Relaxed structures: InAs

In InAs, one In atom in 16 was replaced by Sc or Ir. All runs used one cell of 32 atoms, in which the atoms and the lattice relaxed.

Sc substituting for In in InAs (Fm-3m), 1 in 16, relaxed in r2SCAN:
{"group": "Im-3m", "cell": {"a": 11.35}, "sites": [["As", "8c", 0.25, 0.25, 0.25], ["As", "12d", 0, 0.25, 0.5], ["As", "12e", 0, 0, 0.2474], ["In", "6b", 0, 0, 0.5], ["In", "24h", 0, 0.25, 0.25], ["Sc", "2a", 0, 0, 0]]}

Sc substituting for In in InAs (Fm-3m), 1 in 16, relaxed in PBEsol:
{"group": "Im-3m", "cell": {"a": 11.289}, "sites": [["As", "8c", 0.25, 0.25, 0.25], ["As", "12d", 0, 0.25, 0.5], ["As", "12e", 0, 0, 0.2465], ["In", "6b", 0, 0, 0.5], ["In", "24h", 0, 0.25, 0.25], ["Sc", "2a", 0, 0, 0]]}

Sc substituting for In in InAs (Fm-3m), 1 in 16, relaxed in r2SCAN+SOC:
{"group": "Im-3m", "cell": {"a": 11.348}, "sites": [["As", "8c", 0.25, 0.25, 0.25], ["As", "12d", 0, 0.25, 0.5], ["As", "12e", 0, 0, 0.2474], ["In", "6b", 0, 0, 0.5], ["In", "24h", 0, 0.25, 0.25], ["Sc", "2a", 0, 0, 0]]}

Ir substituting for In in InAs (Fm-3m), 1 in 16, relaxed in r2SCAN:
{"group": "Im-3m", "cell": {"a": 11.332}, "sites": [["As", "8c", 0.25, 0.25, 0.25], ["As", "12d", 0, 0.25, 0.5], ["As", "12e", 0, 0, 0.2209], ["In", "6b", 0, 0, 0.5], ["In", "24h", 0, 0.2499, 0.2499], ["Ir", "2a", 0, 0, 0]]}

Ir substituting for In in InAs (Fm-3m), 1 in 16, relaxed in PBEsol:
{"group": "Im-3m", "cell": {"a": 11.274}, "sites": [["As", "8c", 0.25, 0.25, 0.25], ["As", "12d", 0, 0.25, 0.5], ["As", "12e", 0, 0, 0.2201], ["In", "6b", 0, 0, 0.5], ["In", "24h", 0, 0.2504, 0.2504], ["Ir", "2a", 0, 0, 0]]}

Ir substituting for In in InAs (Fm-3m), 1 in 16, relaxed in r2SCAN+SOC:
{"group": "Im-3m", "cell": {"a": 11.33}, "sites": [["As", "8c", 0.25, 0.25, 0.25], ["As", "12d", 0, 0.25, 0.5], ["As", "12e", 0, 0, 0.221], ["In", "6b", 0, 0, 0.5], ["In", "24h", 0, 0.2499, 0.2499], ["Ir", "2a", 0, 0, 0]]}
